Relaxed structures: YVO4

In YVO4, one Y atom in 6 was replaced by Sc or Lu. All runs used one cell of 36 atoms, in which the atoms and the lattice relaxed.

Sc substituting for Y in YVO4 (I41/amd), 1 in 6, relaxed in HSE06:
{"group": "I-4m2", "cell": {"a": 7.077, "c": 18.675}, "sites": [["O", "8i", 0, 0.1835, 0.0579], ["O", "8i", 0, 0.1836, 0.3912], ["O", "8i", 0, 0.1889, 0.7234], ["O", "8i", 0, 0.3163, 0.1921], ["O", "8i", 0, 0.3169, 0.5281], ["O", "8i", 0, 0.319, 0.854], ["Sc", "2d", 0, 0.5, 0.75], ["V", "2a", 0, 0, 0], ["V", "2c", 0, 0.5, 0.25], ["V", "4e", 0, 0, 0.333], ["V", "4f", 0, 0.5, 0.5867], ["Y", "2b", 0, 0, 0.5], ["Y", "4e", 0, 0, 0.1677], ["Y", "4f", 0, 0.5, 0.0824]]}

Sc substituting for Y in YVO4 (I41/amd), 1 in 6, relaxed in PBEsol:
{"group": "I-4m2", "cell": {"a": 7.061, "c": 18.61}, "sites": [["O", "8i", 0, 0.185, 0.0586], ["O", "8i", 0, 0.1852, 0.3917], ["O", "8i", 0, 0.1911, 0.724], ["O", "8i", 0, 0.3147, 0.1915], ["O", "8i", 0, 0.3153, 0.5274], ["O", "8i", 0, 0.3174, 0.8535], ["Sc", "2d", 0, 0.5, 0.75], ["V", "2a", 0, 0, 0], ["V", "2c", 0, 0.5, 0.25], ["V", "4e", 0, 0, 0.3329], ["V", "4f", 0, 0.5, 0.5867], ["Y", "2b", 0, 0, 0.5], ["Y", "4e", 0, 0, 0.1676], ["Y", "4f", 0, 0.5, 0.0823]]}

Sc substituting for Y in YVO4 (I41/amd), 1 in 6, relaxed in r2SCAN:
{"group": "I-4m2", "cell": {"a": 7.08, "c": 18.744}, "sites": [["O", "8i", 0, 0.1845, 0.0582], ["O", "8i", 0, 0.1846, 0.3912], ["O", "8i", 0, 0.1905, 0.7237], ["O", "8i", 0, 0.3152, 0.1919], ["O", "8i", 0, 0.3158, 0.5278], ["O", "8i", 0, 0.318, 0.8539], ["Sc", "2d", 0, 0.5, 0.75], ["V", "2a", 0, 0, 0], ["V", "2c", 0, 0.5, 0.25], ["V", "4e", 0, 0, 0.3329], ["V", "4f", 0, 0.5, 0.5867], ["Y", "2b", 0, 0, 0.5], ["Y", "4e", 0, 0, 0.1677], ["Y", "4f", 0, 0.5, 0.0824]]}

Lu substituting for Y in YVO4 (I41/amd), 1 in 6, relaxed in HSE06:
{"group": "I-4m2", "cell": {"a": 7.109, "c": 18.76}, "sites": [["Lu", "2d", 0, 0.5, 0.75], ["O", "8i", 0, 0.1831, 0.391], ["O", "8i", 0, 0.1832, 0.0577], ["O", "8i", 0, 0.1848, 0.724], ["O", "8i", 0, 0.3168, 0.1923], ["O", "8i", 0, 0.317, 0.5263], ["O", "8i", 0, 0.3172, 0.8578], ["V", "2a", 0, 0, 0], ["V", "2c", 0, 0.5, 0.25], ["V", "4e", 0, 0, 0.3332], ["V", "4f", 0, 0.5, 0.5842], ["Y", "2b", 0, 0, 0.5], ["Y", "4e", 0, 0, 0.1669], ["Y", "4f", 0, 0.5, 0.0831]]}

Lu substituting for Y in YVO4 (I41/amd), 1 in 6, relaxed in PBEsol:
{"group": "I-4m2", "cell": {"a": 7.091, "c": 18.686}, "sites": [["Lu", "2d", 0, 0.5, 0.75], ["O", "8i", 0, 0.1848, 0.3916], ["O", "8i", 0, 0.1848, 0.0583], ["O", "8i", 0, 0.187, 0.7245], ["O", "8i", 0, 0.3151, 0.1917], ["O", "8i", 0, 0.3154, 0.5258], ["O", "8i", 0, 0.3157, 0.8569], ["V", "2a", 0, 0, 0], ["V", "2c", 0, 0.5, 0.25], ["V", "4e", 0, 0, 0.3332], ["V", "4f", 0, 0.5, 0.5844], ["Y", "2b", 0, 0, 0.5], ["Y", "4e", 0, 0, 0.1669], ["Y", "4f", 0, 0.5, 0.083]]}

Lu substituting for Y in YVO4 (I41/amd), 1 in 6, relaxed in r2SCAN:
{"group": "I-4m2", "cell": {"a": 7.11, "c": 18.818}, "sites": [["Lu", "2d", 0, 0.5, 0.75], ["O", "8i", 0, 0.1842, 0.3912], ["O", "8i", 0, 0.1843, 0.058], ["O", "8i", 0, 0.1866, 0.7242], ["O", "8i", 0, 0.3156, 0.1921], ["O", "8i", 0, 0.3159, 0.5263], ["O", "8i", 0, 0.3164, 0.8572], ["V", "2a", 0, 0, 0], ["V", "2c", 0, 0.5, 0.25], ["V", "4e", 0, 0, 0.3332], ["V", "4f", 0, 0.5, 0.5845], ["Y", "2b", 0, 0, 0.5], ["Y", "4e", 0, 0, 0.167], ["Y", "4f", 0, 0.5, 0.083]]}
